Relaxed structures: KLaRuO4

Biaxial strain was applied to KLaRuO4 in the (001) plane. Positive strain is tensile. The atoms and the rest of the lattice relaxed, so that the only stress is the imposed one.

KLaRuO4 (I4mm), +1.5% biaxial strain in the (001) plane, relaxed in PBEsol (Quantum ESPRESSO):
{"group": "I4mm", "cell": {"a": 3.912, "c": 12.387}, "sites": [["K", "2a", 0, 0, 0.6449], ["La", "2a", 0, 0, 0.3513], ["O", "2a", 0, 0, 0.1706], ["O", "2a", 0, 0, 0.8424], ["O", "4b", 0, 0.5, 0.4924], ["Ru", "2a", 0, 0, 0.006]]}

KLaRuO4 (I4mm), +3% biaxial strain in the (001) plane, relaxed in PBEsol (Quantum ESPRESSO):
{"group": "I4mm", "cell": {"a": 3.97, "c": 12.28}, "sites": [["K", "2a", 0, 0, 0.6441], ["La", "2a", 0, 0, 0.3533], ["O", "2a", 0, 0, 0.1708], ["O", "2a", 0, 0, 0.8424], ["O", "4b", 0, 0.5, 0.4918], ["Ru", "2a", 0, 0, 0.0058]]}

KLaRuO4 (I4mm), +4.5% biaxial strain in the (001) plane, relaxed in PBEsol (Quantum ESPRESSO):
{"group": "I4mm", "cell": {"a": 4.028, "c": 12.169}, "sites": [["K", "2a", 0, 0, 0.6434], ["La", "2a", 0, 0, 0.3558], ["O", "2a", 0, 0, 0.1709], ["O", "2a", 0, 0, 0.8425], ["O", "4b", 0, 0.5, 0.4909], ["Ru", "2a", 0, 0, 0.0056]]}

KLaRuO4 (I4mm), +4.5% biaxial strain in the (001) plane, other dimensions held, relaxed in PBEsol (Quantum ESPRESSO):
{"group": "I4mm", "cell": {"a": 4.028, "c": 12.49}, "sites": [["K", "2a", 0, 0, 0.6446], ["La", "2a", 0, 0, 0.354], ["O", "2a", 0, 0, 0.1703], ["O", "2a", 0, 0, 0.8445], ["O", "4b", 0, 0.5, 0.4905], ["Ru", "2a", 0, 0, 0.0057]]}
